Relaxed structures: WN

The amount of Sb in WN was varied, by putting it in place of one W atom in cells of 36, 16 and 8 atoms. In each cell the atoms and the lattice relaxed.

Sb substituting for W in WN (P-6m2), 5.56% Sb, relaxed in PBE:
{"group": "R3m", "cell": {"a": 8.634, "c": 17.95}, "sites": [["N", "9b", 0.2164, 0.4327, 0.4903], ["N", "9b", 0.2201, 0.11, 0.1699], ["N", "9b", 0.2204, 0.4409, 0.0014], ["N", "9b", 0.2212, 0.4423, 0.6822], ["N", "9b", 0.2217, 0.1109, 0.4879], ["N", "9b", 0.2218, 0.1109, 0.6715], ["Sb", "3a", 0, 0, 0.9241], ["W", "3a", 0, 0, 0.0907], ["W", "3a", 0, 0, 0.2571], ["W", "3a", 0, 0, 0.4151], ["W", "3a", 0, 0, 0.5953], ["W", "3a", 0, 0, 0.7539], ["W", "18c", 0.0023, 0.3347, 0.0815], ["W", "18c", 0.0185, 0.3397, 0.2442]]}

Sb substituting for W in WN (P-6m2), 12.5% Sb, relaxed in PBE:
16
Lattice="4.9547 0.2939 -2.8763 -4.9547 -0.2939 -2.8763 0.3483 6.4803 0" pbc="T T T"
N 1.2 3.654 -4.346
W 2.701 5.078 -4.303
N 0.926 6.143 -4.24
W 2.668 2.197 -4.135
Sb -4.584 1.214 -2.864
W -0.189 1.191 -2.864
N -1.312 3.237 -2.864
N 3.491 3.779 -2.864
W 0.245 4.712 -2.864
W 5.15 5.134 -2.864
N -1.397 6.004 -2.864
N 3.423 6.418 -2.864
W 2.668 2.197 -1.592
N 0.926 6.143 -1.487
N 1.2 3.654 -1.381
W 2.701 5.078 -1.425

Sb substituting for W in WN (P-6m2), 25% Sb, relaxed in PBE:
8
Lattice="-2.6063 -3.0073 1.5047 2.6063 -3.0073 -1.5047 -0.0655 0 5.9055" pbc="T T T"
Sb 0.052 -4.511 0.09
N 0.875 -2.763 1.516
W -0.058 -4.511 3.016
N -1.731 -3.252 3.021
W 0.034 -1.504 2.962
N 0.748 -3.007 4.305
N -1.858 -3.007 5.81
W -0.084 -1.504 5.874
